Crystal record: TiPt7 (P-6m2)

This crystal was derived from TiNi7 (P-6m2) by replacing Ni by Pt.

How was it computed?
We optimised the atoms and lattice with plane-wave r2SCAN in our DFT code, keeping the symmetry. For comparison we relaxed it with the hybrid HSE06 (our DFT code), PBEsol (our DFT code) and the machine-learned potential PET-OMat-S.

Computing times, on virtual CPUs of a shared AMD EPYC server
Method | k-points | One run
r2SCAN (our DFT code) | 8×8×9 | 82 s on 1 CPU
PBEsol (our DFT code) | 8×8×9 | 51 s on 1 CPU
r2SCAN+rVV10 (VASP) | 8×8×9 | not given
MS-B86bl (VASP) | 8×8×9 | not given
HSE06 (our DFT code) | 7×7×7 | 85 s on 8 CPUs
PET-OMat-S | n/a | under 1 s on 1 CPU
PBEsol+DMFT (w2dynamics) | 10×10×10 | not given
One run is the wall time to compute the 8-atom cell from scratch, at fixed geometry with those k-points, plus any analysis of its bands, orbitals and charges, which differs between methods. DMFT's k-points and times are for primitive cells, which can have fewer atoms, and one run covers its bands and all the iterations of its loop.

HSE06 tends to make a metal's bands too wide and its moments too large, so a GGA is often nearer to measurement. The density of states is a broadened average over interpolated bands, and can be 20% or more from the value at the Fermi level itself.

What does the calculation predict?
Property | r2SCAN | HSE06 | PBEsol | PET-OMat-S
Formation energy (eV/atom) | −0.411 | −0.457 | −0.395 | −0.402
Volume per atom (Å³) | 15.25 | 15.11 | 15.00 | 15.60
Bulk modulus (GPa) | 261 | 265 | 274 | 235
Density of states at E_F (states/eV per atom) | 1.12 | 0.75 | 1.19 | n/a
Shear modulus (GPa) | 66 | n/a | 75 | 62
Debye temperature from elasticity (K) | 251 | n/a | 267 | 245

It has no band gap in r2SCAN, and the states at the Fermi level are mainly Pt d. It has none in HSE06 either. Dynamical mean-field theory (PBEsol+DMFT in w2dynamics; U = 3.7 eV and J = 0.57 eV on Ti d) describes the paramagnet at 600 K. Such results depend on U and J. The paramagnet is a Fermi liquid. It has a mass enhancement of 1.0 and no large unscreened d moment.

What is known of its stability?
At 0 K, PBEsol finds no imaginary vibration at the zone centre.

Where are the atoms?
The crystal is hexagonal (P-6m2). Its primitive cell in JSON:
{"lattice_angstrom": [[5.53, 0.0, 0.0], [-2.765, 4.7891, 0.0], [0.0, 0.0, 4.6077]], "species": ["Ti", "Pt", "Pt", "Pt", "Pt", "Pt", "Pt", "Pt"], "fractional": [[0.0, 0.0, 0.0], [0.3333, 0.6667, 0.5], [0.4989, 0.5011, 0.0], [0.0023, 0.5011, 0.0], [0.4989, 0.9977, 0.0], [0.8336, 0.1664, 0.5], [0.3329, 0.1664, 0.5], [0.8336, 0.6671, 0.5]]}